Relaxed structures from a DFT study of Cu on Ca's site in CaF2 (Fm-3m)

They can include metastable forms and reference structures, such as a clean host or a free molecule. Learned potentials proposed many of the starting structures, and made any amorphous part.

A periodic cell (Ca19CuF40, charge +2, net moment 3 μB), relaxed in DD-RSH-CAM:
60
Lattice="-2.7192 5.4383 8.1575 8.1575 5.4383 2.7192 -8.1575 5.4383 -2.7192" pbc="T T T"
F -4.195 4.054 -1.34
F -4.286 6.803 -1.322
Ca -2.744 2.784 -0.062
Ca 0.012 5.444 0.027
Ca -2.8 8.084 0.047
Ca -5.349 5.366 0.155
Cu -0.074 10.438 0.319
F -1.118 9.164 1.137
F -6.798 6.782 1.196
F 4.039 6.781 1.345
F -1.352 3.88 1.425
F 1.401 3.967 1.37
F -1.355 6.619 1.423
F -4.072 6.782 1.39
F 1.369 6.856 1.366
F -3.982 9.526 1.382
F -4.028 4.086 1.452
F 1.091 9.983 1.659
Ca 2.83 5.434 2.702
Ca -5.418 8.148 2.7
Ca -0.014 2.757 2.8
Ca -2.681 5.423 2.809
Ca 0.04 8.084 2.81
Ca -2.774 10.921 2.773
F 1.449 4.056 4.034
F 7.093 6.215 4.029
F -4.022 6.85 4.008
F -1.396 9.545 3.976
F -1.387 12.284 4.04
F -1.267 6.806 4.146
F 1.505 6.766 4.069
F 4.227 6.837 4.086
F -6.918 9.518 4.065
F -4.206 9.601 4.063
F -4.099 12.256 4.126
F 1.393 9.453 4.162
F -1.267 4.074 4.258
Ca 0.217 5.431 5.319
Ca -2.864 8.348 5.362
Ca 0.01 10.853 5.404
Ca 2.778 8.189 5.499
Ca -5.541 10.942 5.464
Ca -2.702 13.572 5.482
F -1.427 6.729 6.405
F -4.253 7.207 6.593
F 1.381 12.258 6.717
F 1.304 6.844 6.789
F -1.362 9.46 6.76
F 1.402 9.58 6.816
F -4.139 9.782 6.824
F -1.348 12.194 6.762
F -4.159 12.459 6.802
F 4.137 9.529 6.954
F -1.708 14.819 7.387
Ca 0.091 8.284 8.12
Ca 0.05 13.494 8.124
F -1.665 6.482 8.233
Ca 2.79 11.011 8.176
F 1.469 9.5 9.511
F 4.181 10.171 9.817
